Relaxed structures: RbNaPb2Cl6

Hydrostatic pressure was applied to RbNaPb2Cl6. The atoms and the lattice relaxed at each pressure.

RbNaPb2Cl6 (P4/mmm), at 1.5 GPa, relaxed in LDA (GPAW):
{"group": "P4/mmm", "cell": {"a": 5.401, "c": 10.836}, "sites": [["Cl", "1a", 0, 0, 0], ["Cl", "1b", 0, 0, 0.5], ["Cl", "4i", 0, 0.5, 0.2585], ["Na", "1d", 0.5, 0.5, 0.5], ["Pb", "2g", 0, 0, 0.2514], ["Rb", "1c", 0.5, 0.5, 0]]}

RbNaPb2Cl6 (P4/mmm), at 3 GPa, relaxed in LDA (GPAW):
{"group": "P4/mmm", "cell": {"a": 5.315, "c": 10.722}, "sites": [["Cl", "1a", 0, 0, 0], ["Cl", "1b", 0, 0, 0.5], ["Cl", "4i", 0, 0.5, 0.2755], ["Na", "1d", 0.5, 0.5, 0.5], ["Pb", "2g", 0, 0, 0.2533], ["Rb", "1c", 0.5, 0.5, 0]]}

RbNaPb2Cl6 (P4/mmm), at 6 GPa, relaxed in LDA (GPAW):
{"group": "P4/mmm", "cell": {"a": 5.064, "c": 10.762}, "sites": [["Cl", "1a", 0, 0, 0], ["Cl", "1b", 0, 0, 0.5], ["Cl", "4i", 0, 0.5, 0.3206], ["Na", "1d", 0.5, 0.5, 0.5], ["Pb", "2g", 0, 0, 0.2557], ["Rb", "1c", 0.5, 0.5, 0]]}
